Crystal record: Hf2Ti2NbC2N3 (Imm2)

Hf2Ti2NbC2N3 was built from Hf2Ti2NbN5 (Imm2; itself made from HfN by substitution) by replacing 40% of the N by C in an ordered pattern.

How was it computed?
The geometry is from r2SCAN (our DFT code, 500 eV cutoff) under symmetry constraints. Values from PBEsol (our DFT code) and the machine-learned potential SevenNet-0 follow a separate relaxation.

Computing times, on virtual CPUs of a shared Intel Xeon (Granite Rapids) server
Method | k-points | One run
r2SCAN (our DFT code) | 10×10×10 | 3 min on 4 CPUs
r2SCAN (VASP) | 10×10×10 | not given
PBEsol (our DFT code) | 10×10×10 | 4.8 min on 2 CPUs
r2SCAN+rVV10 (VASP) | 10×10×10 | not given
SevenNet-0 | n/a | under 1 s on 1 CPU
One run is the wall time to compute the 10-atom cell from scratch, at fixed geometry with those k-points, plus any analysis of its bands, orbitals and charges, which differs between methods.

The formation energy's elemental references include diamond-cubic C. The density of states is a broadened average over interpolated bands, and can be 20% or more from the value at the Fermi level itself.

Where are the atoms?
The crystal is orthorhombic (Imm2). Its primitive cell in POSCAR format:
Hf2Ti2NbC2N3
1.0
3.1406 0 0
0 4.4368 0
-1.5703 -2.2184 7.8421
C N Ti Nb Hf
2 3 2 1 2
Direct
0.9948 0.4948 0.9897
0.1998 0.6998 0.3996
0.4009 0.9009 0.8017
0.7994 0.2994 0.5988
0.6029 0.1029 0.2059
0.4033 0.4033 0.8065
0.1982 0.1982 0.3964
0.6004 0.6004 0.2008
0.0021 0.0021 0.0041
0.7982 0.7982 0.5965

What does the calculation predict?
Method | Formation energy (eV/atom) | Volume per atom (Å³) | Bulk modulus (GPa) | Density of states within 0.4 eV of E_F (states/eV per atom)
r2SCAN | −1.503 | 10.93 | n/a | 0.33
PBEsol | −1.446 | 10.71 | n/a | 0.33
SevenNet-0 | −1.390 | 11.04 | 277 | n/a

It has no band gap in r2SCAN.

What is known of its stability?
At 0 K, SevenNet-0 finds no imaginary vibration in a supercell of 80 atoms. Its r2SCAN energy of mixing from Hf2Ti2NbN5 and Hf2Ti2NbC5 in the Imm2 structure is −59 meV/atom.